Relaxed structures: Mg3Sc4Hf

One point defect at a time was put into Mg3Sc4Hf: Sc-on-Mg antisite (site 1 of 2); Sc vacancy (next to 8 Mg and 4 Sc); Sc vacancy (next to 4 Hf, 4 Mg and 4 Sc). The perfect cell has 32 atoms. Its lattice was held, and the atoms relaxed.

Mg3Sc4Hf (P4/mmm), relaxed in PBEsol:
{"group": "P4/mmm", "cell": {"a": 3.211, "c": 17.603}, "sites": [["Hf", "1d", 0.5, 0.5, 0.5], ["Mg", "1c", 0.5, 0.5, 0], ["Mg", "2h", 0.5, 0.5, 0.2494], ["Sc", "2g", 0, 0, 0.1248], ["Sc", "2g", 0, 0, 0.3793]]}

Mg3Sc4Hf (P4/mmm), relaxed in r2SCAN+D3(BJ)-ATM:
{"group": "P4/mmm", "cell": {"a": 3.245, "c": 17.502}, "sites": [["Hf", "1d", 0.5, 0.5, 0.5], ["Mg", "1c", 0.5, 0.5, 0], ["Mg", "2h", 0.5, 0.5, 0.2489], ["Sc", "2g", 0, 0, 0.1249], ["Sc", "2g", 0, 0, 0.3774]]}

A neutral Sc-on-Mg antisite (site 1 of 2) in Mg3Sc4Hf (P4/mmm), 32-atom cell, relaxed in r2SCAN:
{"group": "I4/mmm", "cell": {"a": 6.522, "c": 35.218}, "sites": [["Hf", "4d", 0, 0.5, 0.25], ["Hf", "4e", 0, 0, 0.2501], ["Mg", "2b", 0, 0, 0.5], ["Mg", "4c", 0, 0.5, 0], ["Mg", "4e", 0, 0, 0.1252], ["Mg", "4e", 0, 0, 0.3748], ["Mg", "8g", 0, 0.5, 0.1253], ["Sc", "2a", 0, 0, 0], ["Sc", "16m", 0.2499, 0.2499, 0.1892], ["Sc", "16m", 0.25, 0.25, 0.0631]]}

A neutral Sc-on-Mg antisite (site 1 of 2) in Mg3Sc4Hf (P4/mmm), 32-atom cell, relaxed in PBEsol:
{"group": "I4/mmm", "cell": {"a": 6.422, "c": 35.206}, "sites": [["Hf", "4d", 0, 0.5, 0.25], ["Hf", "4e", 0, 0, 0.2499], ["Mg", "2a", 0, 0, 0], ["Mg", "4c", 0, 0.5, 0], ["Mg", "4e", 0, 0, 0.125], ["Mg", "4e", 0, 0, 0.3749], ["Mg", "8g", 0, 0.5, 0.1252], ["Sc", "2b", 0, 0, 0.5], ["Sc", "16m", 0.2496, 0.2496, 0.4373], ["Sc", "16m", 0.25, 0.25, 0.1898]]}

A neutral Sc-on-Mg antisite (site 1 of 2) in Mg3Sc4Hf (P4/mmm), 32-atom cell, relaxed in r2SCAN+D3(BJ)-ATM:
{"group": "I4/mmm", "cell": {"a": 6.49, "c": 35.003}, "sites": [["Hf", "4d", 0, 0.5, 0.25], ["Hf", "4e", 0, 0, 0.2501], ["Mg", "2b", 0, 0, 0.5], ["Mg", "4c", 0, 0.5, 0], ["Mg", "4e", 0, 0, 0.125], ["Mg", "4e", 0, 0, 0.3749], ["Mg", "8g", 0, 0.5, 0.1252], ["Sc", "2a", 0, 0, 0], ["Sc", "16m", 0.2498, 0.2498, 0.1889], ["Sc", "16m", 0.2499, 0.2499, 0.4369]]}

A neutral Sc vacancy (next to 8 Mg and 4 Sc) in Mg3Sc4Hf (P4/mmm), 32-atom cell, relaxed in r2SCAN:
{"group": "I4mm", "cell": {"a": 6.522, "c": 35.218}, "sites": [["Hf", "8c", 0.2481, 0.2481, 0.7498], ["Mg", "8c", 0.2459, 0.2459, 0.0014], ["Mg", "8c", 0.2474, 0.2474, 0.1225], ["Mg", "8c", 0.2495, 0.2495, 0.3763], ["Sc", "2a", 0, 0, 0.1888], ["Sc", "2a", 0, 0, 0.311], ["Sc", "2a", 0, 0, 0.4382], ["Sc", "2a", 0, 0, 0.5619], ["Sc", "2a", 0, 0, 0.6884], ["Sc", "2a", 0, 0, 0.811], ["Sc", "2a", 0, 0, 0.9376], ["Sc", "4b", 0, 0.5, 0.0618], ["Sc", "4b", 0, 0.5, 0.1876], ["Sc", "4b", 0, 0.5, 0.3112], ["Sc", "4b", 0, 0.5, 0.4397]]}

A neutral Sc vacancy (next to 8 Mg and 4 Sc) in Mg3Sc4Hf (P4/mmm), 32-atom cell, relaxed in PBEsol:
{"group": "I4mm", "cell": {"a": 6.422, "c": 35.206}, "sites": [["Hf", "8c", 0.2486, 0.2486, 0.7497], ["Mg", "8c", 0.2462, 0.2462, 0.0013], ["Mg", "8c", 0.2474, 0.2474, 0.123], ["Mg", "8c", 0.2496, 0.2496, 0.376], ["Sc", "2a", 0, 0, 0.1895], ["Sc", "2a", 0, 0, 0.3103], ["Sc", "2a", 0, 0, 0.4381], ["Sc", "2a", 0, 0, 0.5621], ["Sc", "2a", 0, 0, 0.6893], ["Sc", "2a", 0, 0, 0.8103], ["Sc", "2a", 0, 0, 0.9375], ["Sc", "4b", 0, 0.5, 0.062], ["Sc", "4b", 0, 0.5, 0.1885], ["Sc", "4b", 0, 0.5, 0.3104], ["Sc", "4b", 0, 0.5, 0.4393]]}

A neutral Sc vacancy (next to 8 Mg and 4 Sc) in Mg3Sc4Hf (P4/mmm), 32-atom cell, relaxed in r2SCAN+D3(BJ)-ATM:
{"group": "I4mm", "cell": {"a": 6.49, "c": 35.003}, "sites": [["Hf", "8c", 0.2479, 0.2479, 0.7497], ["Mg", "8c", 0.2452, 0.2452, 0.0016], ["Mg", "8c", 0.2468, 0.2468, 0.1223], ["Mg", "8c", 0.2492, 0.2492, 0.3765], ["Sc", "2a", 0, 0, 0.1886], ["Sc", "2a", 0, 0, 0.3112], ["Sc", "2a", 0, 0, 0.4386], ["Sc", "2a", 0, 0, 0.5618], ["Sc", "2a", 0, 0, 0.6879], ["Sc", "2a", 0, 0, 0.8113], ["Sc", "2a", 0, 0, 0.9375], ["Sc", "4b", 0, 0.5, 0.0618], ["Sc", "4b", 0, 0.5, 0.1872], ["Sc", "4b", 0, 0.5, 0.3114], ["Sc", "4b", 0, 0.5, 0.4398]]}

A neutral Sc vacancy (next to 4 Hf, 4 Mg and 4 Sc) in Mg3Sc4Hf (P4/mmm), 32-atom cell, relaxed in r2SCAN:
{"group": "I4mm", "cell": {"a": 6.522, "c": 35.218}, "sites": [["Hf", "8c", 0.241, 0.241, 0.7497], ["Mg", "8c", 0.242, 0.242, 0.1262], ["Mg", "8c", 0.2486, 0.2486, 0.5008], ["Mg", "8c", 0.2493, 0.2493, 0.3747], ["Sc", "2a", 0, 0, 0.0612], ["Sc", "2a", 0, 0, 0.3093], ["Sc", "2a", 0, 0, 0.4378], ["Sc", "2a", 0, 0, 0.5645], ["Sc", "2a", 0, 0, 0.6868], ["Sc", "2a", 0, 0, 0.8098], ["Sc", "2a", 0, 0, 0.9374], ["Sc", "4b", 0, 0.5, 0.0645], ["Sc", "4b", 0, 0.5, 0.1879], ["Sc", "4b", 0, 0.5, 0.3086], ["Sc", "4b", 0, 0.5, 0.4379]]}

A neutral Sc vacancy (next to 4 Hf, 4 Mg and 4 Sc) in Mg3Sc4Hf (P4/mmm), 32-atom cell, relaxed in PBEsol:
{"group": "I4mm", "cell": {"a": 6.422, "c": 35.206}, "sites": [["Hf", "8c", 0.243, 0.243, 0.7496], ["Mg", "8c", 0.2433, 0.2433, 0.1264], ["Mg", "8c", 0.2489, 0.2489, 0.5007], ["Mg", "8c", 0.2493, 0.2493, 0.3746], ["Sc", "2a", 0, 0, 0.0614], ["Sc", "2a", 0, 0, 0.3089], ["Sc", "2a", 0, 0, 0.4377], ["Sc", "2a", 0, 0, 0.5644], ["Sc", "2a", 0, 0, 0.6881], ["Sc", "2a", 0, 0, 0.8091], ["Sc", "2a", 0, 0, 0.9372], ["Sc", "4b", 0, 0.5, 0.0644], ["Sc", "4b", 0, 0.5, 0.1887], ["Sc", "4b", 0, 0.5, 0.3081], ["Sc", "4b", 0, 0.5, 0.4379]]}

A neutral Sc vacancy (next to 4 Hf, 4 Mg and 4 Sc) in Mg3Sc4Hf (P4/mmm), 32-atom cell, relaxed in r2SCAN+D3(BJ)-ATM:
{"group": "I4mm", "cell": {"a": 6.49, "c": 35.003}, "sites": [["Hf", "8c", 0.2416, 0.2416, 0.7496], ["Mg", "8c", 0.2413, 0.2413, 0.1262], ["Mg", "8c", 0.2484, 0.2484, 0.5008], ["Mg", "8c", 0.2493, 0.2493, 0.3748], ["Sc", "2a", 0, 0, 0.0611], ["Sc", "2a", 0, 0, 0.3095], ["Sc", "2a", 0, 0, 0.4377], ["Sc", "2a", 0, 0, 0.5648], ["Sc", "2a", 0, 0, 0.6865], ["Sc", "2a", 0, 0, 0.81], ["Sc", "2a", 0, 0, 0.9374], ["Sc", "4b", 0, 0.5, 0.0645], ["Sc", "4b", 0, 0.5, 0.1877], ["Sc", "4b", 0, 0.5, 0.3088], ["Sc", "4b", 0, 0.5, 0.4379]]}
